Trigonal LaAl4AgS8 from first principles

This crystal was built from Sc5AgS8 (F-43m) by replacing Sc by La, then replacing 80% of the La by In in an ordered pattern, then replacing In by Al.

We optimised the atoms and lattice with plane-wave r2SCAN in our DFT code, keeping the symmetry. For comparison we relaxed it with the hybrid HSE06 (our DFT code) and PBEsol (our DFT code).

Computing times, on virtual CPUs of a shared AMD EPYC server
Method | k-points | One run
r2SCAN (our DFT code) | 4×4×4 | 48 s on 1 CPU
PBEsol (our DFT code) | 4×4×4 | 33 s on 1 CPU
LAK (VASP) | 4×4×4 | not given
MVS (VASP) | 4×4×4 | not given
LC-ωPBE (our DFT code) | 2×2×2 | 61 s on 1 CPU
HSE06 (our DFT code) | 2×2×2 | 46 s on 1 CPU
One run is the wall time to compute the 14-atom cell from scratch, at fixed geometry with those k-points, plus any analysis of its bands, orbitals and charges, which differs between methods. Semilocal runs correct the energies, forces and stresses of LC-ωPBE (our DFT code) and HSE06 (our DFT code) for a coarse k-mesh, and a single run's time leaves them out.

An atom moved by 2.1 Å as the cell relaxed, so its bonds may not be those that it was built with. The formation energy's elemental references include the S8 molecule. The HSE06 k-mesh is coarse, which can put its gap about 0.05 eV off.

Trigonal, R3m (No. 160, hexagonal axes), with a = 7.026 Å, c = 20.186 Å
S 9b (0.1659, 0.3317, 0.2041), 3a (0, 0, 0.4031), 9b (0.3254, 0.1627, 0.0695), 3a (0, 0, 0.8603)
Al 3a (0, 0, 0.1426), 9b (0.0136, 0.5068, 0.1352)
La 3a (0, 0, 0.6383)
Ag 3a (0, 0, 0.9793)

La has 6 S at 2.87 to 2.88 Å; Al has 6 S at 2.35 to 2.48 Å; Ag has 4 S at 2.40 to 2.69 Å.

Property | r2SCAN | HSE06 | PBEsol
Band gap (eV) | 2.04 | 2.50 | 1.59
Formation energy (eV/atom) | −1.344 | −1.297 | −1.190
Volume per atom (Å³) | 20.55 | 20.47 | 20.05
Mean static permittivity | n/a | n/a | 16.2
Bulk modulus (GPa) | n/a | n/a | 73
Harmonic-mean electron mass (m_e) | 0.378 | 0.354 | 0.353

In r2SCAN the gap is nearly direct; the valence edge is mainly S p; the conduction edge is mainly La d and Al s. LC-ωPBE typically makes a semiconductor's gap 4.5 eV too wide. The hybrid LC-ωPBE in our DFT code disagrees on the band gap, giving 7.46 eV.

At 0 K, r2SCAN finds no imaginary vibration at the zone centre.